Relaxed structures: NiCu

The amount of Co in NiCu was varied, by putting it in place of one Cu atom in cells of 36, 24 and 16 atoms. In each cell the atoms and the lattice relaxed.

NiCu (P-6m2), spin-polarized, relaxed in PBEsol (VASP):
{"group": "P-6m2", "cell": {"a": 2.468, "c": 4.096}, "sites": [["Cu", "1e", "2/3", "1/3", 0], ["Ni", "1b", 0, 0, 0.5]]}

Co substituting for Cu in NiCu (P-6m2), 5.56% Co, spin-polarized, relaxed in PBEsol (VASP):
{"group": "P-6m2", "cell": {"a": 7.412, "c": 8.167}, "sites": [["Co", "1a", 0, 0, 0], ["Cu", "1b", 0, 0, 0.5], ["Cu", "1c", "1/3", "2/3", 0], ["Cu", "1d", "1/3", "2/3", 0.5], ["Cu", "1e", "2/3", "1/3", 0], ["Cu", "1f", "2/3", "1/3", 0.5], ["Cu", "6l", 0.3341, 0.0004, 0], ["Cu", "6m", 0, 0.3329, 0.5], ["Ni", "6n", 0.1106, 0.2212, 0.2463], ["Ni", "6n", 0.1113, 0.5556, 0.2504], ["Ni", "6n", 0.445, 0.2225, 0.2503]]}

Co substituting for Cu in NiCu (P-6m2), 8.33% Co, spin-polarized, relaxed in PBEsol (VASP):
{"group": "R32", "cell": {"a": 8.56, "c": 12.236}, "sites": [["Co", "3a", 0, 0, 0], ["Cu", "6c", 0, 0, 0.3325], ["Cu", "9d", 0, 0.4993, 0], ["Cu", "18f", 0.0009, 0.501, 0.3339], ["Ni", "9e", 0, 0.1666, 0.5], ["Ni", "9e", 0, 0.6673, 0.5], ["Ni", "18f", 0.0004, 0.1662, 0.1639]]}

Co substituting for Cu in NiCu (P-6m2), 12.5% Co, spin-polarized, relaxed in PBEsol (VASP):
{"group": "Fmm2", "cell": {"a": 8.147, "b": 9.891, "c": 8.557}, "sites": [["Co", "4a", 0, 0, 0.0002], ["Cu", "4a", 0, 0, 0.5006], ["Cu", "8c", 0, 0.1244, 0.2509], ["Cu", "8c", 0, 0.1253, 0.7496], ["Cu", "8c", 0, 0.2494, 0.4999], ["Ni", "8b", 0.25, 0.25, 0.3325], ["Ni", "8d", 0.2461, 0, 0.8346], ["Ni", "16e", 0.2464, 0.1244, 0.0828]]}
